Hg3Zn5Te8 (P3m1)

Hg3Zn5Te8 was built from Hg3Zn5S8 (P3m1; itself made from ZnS by substitution) by replacing S by Te.

Method
VASP relaxed the cell in PBE, with PBE PAW potentials (Zn, Te, Hg), a 450 eV cutoff, Gaussian smearing of 0.02 eV. That geometry also served for r2SCAN (VASP). A copy was also relaxed with the machine-learned potential PET-OMat-S.

Computing times, on virtual CPUs of a shared server
Method | k-points | One run
PBE (VASP) | 6×6×1 | 5.6 min on 1 CPU
r2SCAN (VASP) | 6×6×1 | 25 min on 4 CPUs
PET-OMat-S | n/a | under 1 s on 1 CPU
One run is the wall time to compute the 16-atom cell from scratch, at fixed geometry with those k-points, plus any analysis of its bands, orbitals and charges, which differs between methods.

Spin-orbit coupling is left out of the properties listed below, though the crystal holds Hg and Te.

Structure
The crystal is trigonal (P3m1). Its primitive cell in extended XYZ format, in Å:
16
Lattice="-2.2458 3.8898 0 -2.2458 -3.8898 0 0 0 29.4576" pbc="T T T"
Te 0 0 11.831
Te -2.246 -1.297 0.843
Te -2.246 1.297 23.286
Te -2.246 -1.297 19.302
Te -2.246 1.297 4.353
Te -2.246 1.297 15.81
Te -2.246 -1.297 8.338
Te 0 0 26.783
Zn -2.246 1.297 25.954
Zn 0 0 0.003
Zn -2.246 -1.297 3.523
Zn -2.246 1.297 18.481
Zn -2.246 -1.297 11.011
Hg -2.246 1.297 7.205
Hg -2.246 -1.297 22.155
Hg 0 0 14.678

Zn has 4 Te at 2.67 to 2.73 Å; Hg has 4 Te at 2.83 to 2.85 Å.

Properties
Property | Method and value
Band gap (eV) | PBE gives 0.03, r2SCAN gives 0.43
Formation energy (eV/atom) | PBE gives −0.328, PET-OMat-S gives −0.337
Volume per atom (Å³) | PBE gives 32.17, PET-OMat-S gives 32.22
Bulk modulus (GPa) | PET-OMat-S gives 38

The PBE gap is so narrow that the bands may be crossed or inverted.

Stability
At 0 K, PET-OMat-S finds no imaginary vibration in a supercell of 64 atoms.